Relaxed structures: TaNb3N4

In TaNb3N4, every Nb atom was replaced by V or W. Each began in the structure of TaNb3N4, and the atoms and the lattice relaxed within its symmetry.

TaNb3N4 (Cmm2), relaxed in PBEsol:
{"group": "Cmm2", "cell": {"a": 5.721, "b": 5.865, "c": 5.078}, "sites": [["N", "4c", 0.25, 0.25, 0.6688], ["N", "4d", 0.2487, 0, 0.1646], ["Nb", "2b", 0, 0.5, 0.8342], ["Nb", "4e", 0, 0.2502, 0.3329], ["Ta", "2a", 0, 0, 0.8332]]}

TaV3N4 (Cmm2), relaxed in PBEsol:
{"group": "Cmm2", "cell": {"a": 5.38, "b": 5.559, "c": 4.805}, "sites": [["N", "4c", 0.25, 0.25, 0.6602], ["N", "4d", 0.2455, 0.5, 0.1723], ["Ta", "2a", 0, 0, 0.8337], ["V", "2b", 0, 0.5, 0.8358], ["V", "4e", 0, 0.2534, 0.3328]]}

TaW3N4 (Cmm2), relaxed in PBEsol:
{"group": "Cmm2", "cell": {"a": 5.727, "b": 5.735, "c": 4.964}, "sites": [["N", "4c", 0.25, 0.25, 0.3343], ["N", "4e", 0, 0.2467, 0.8319], ["Ta", "2a", 0, 0, 0.1665], ["W", "2b", 0, 0.5, 0.1654], ["W", "4d", 0.247, 0.5, 0.6678]]}

TaV3N4 (Cmm2), held on the lattice of TaNb3N4, relaxed in r2SCAN:
{"group": "Cmm2", "cell": {"a": 5.758, "b": 5.898, "c": 5.107}, "sites": [["N", "4c", 0.25, 0.25, 0.6674], ["N", "4d", 0.246, 0.5, 0.1658], ["Ta", "2a", 0, 0, 0.8325], ["V", "2b", 0, 0.5, 0.8403], ["V", "4e", 0, 0.2551, 0.3305]]}

TaV3N4 (Cmm2), held on the lattice of TaNb3N4, relaxed in PBEsol:
{"group": "Cmm2", "cell": {"a": 5.721, "b": 5.865, "c": 5.078}, "sites": [["N", "4c", 0.25, 0.25, 0.6657], ["N", "4d", 0.2464, 0.5, 0.1671], ["Ta", "2a", 0, 0, 0.8326], ["V", "2b", 0, 0.5, 0.8389], ["V", "4e", 0, 0.2545, 0.3314]]}
